Crystal record: In2B2N3Sb (Cm)

In2B2N3Sb was modelled from Al2B2N3P (Cm; itself made from BN by substitution) by replacing Al by In, then replacing P by Sb.

How was it computed?
The geometry is from PBE (VASP, 520 eV cutoff) under symmetry constraints.

Computing times, on virtual CPUs of a shared server
Method | k-points | One run
PBE (VASP) | 8×6×8 | 4.3 min on 1 CPU
One run is the wall time to compute the 8-atom cell from scratch, at fixed geometry with those k-points, plus any analysis of its bands, orbitals and charges, which differs between methods.

An atom moved by 1.0 Å as the cell relaxed, so its bonds may not be those that it was built with. The cell's proportions changed by 40% as it relaxed. A machine-learned potential finds that this structure, once disturbed, distorts and gains at least 154 meV per atom.

Where are the atoms?
The crystal is monoclinic (Cm). Its primitive cell in extended XYZ format, in Å:
8
Lattice="0 3.0498 0 -3.4324 0 5.3509 8.0003 -1.5249 0.0126" pbc="T T T"
B -1.98 0 3.967
B 0.622 1.525 0.36
N -0.568 0 4.43
N -2.735 1.525 4.351
N 1.193 1.525 1.589
In 1.361 0 3.26
In 3.29 1.525 0.588
Sb 5.945 1.525 1.553

In has 3 N at 2.19 to 2.32 Å.

What does the calculation predict?
Property | PBE
Formation energy (eV/atom) | 0.167
Volume per atom (Å³) | 16.34

It has no band gap in PBE. The machine-learned potential MACE-MPA-0 has no result, as it relaxes the crystal to another structure.

What is known of its stability?
In PBE it is unstable against its elements.